Relaxed structures: SnSi3C2Ge2

In SnSi3C2Ge2, every Sn atom was replaced by Hf or Pb. Each began in the structure of SnSi3C2Ge2, and the atoms and the lattice relaxed within its symmetry.

SnSi3C2Ge2 (Cm), unstable to distortion according to a learned potential, relaxed in PBEsol (VASP):
{"group": "Cm", "cell": {"a": 11.24, "b": 3.148, "c": 7.263, "beta": 98.18}, "sites": [["C", "2a", 0.2523, 0, 0.8032], ["C", "2a", 0.4909, 0.5, 0.9679], ["Ge", "2a", 0.0291, 0.5, 0.4949], ["Ge", "2a", 0.2466, 0.5, 0.1951], ["Si", "2a", 0.0345, 0.5, 0.1144], ["Si", "2a", 0.0818, 0, 0.7617], ["Si", "2a", 0.3222, 0.5, 0.9085], ["Sn", "2a", 0.2927, 0, 0.5044]]}
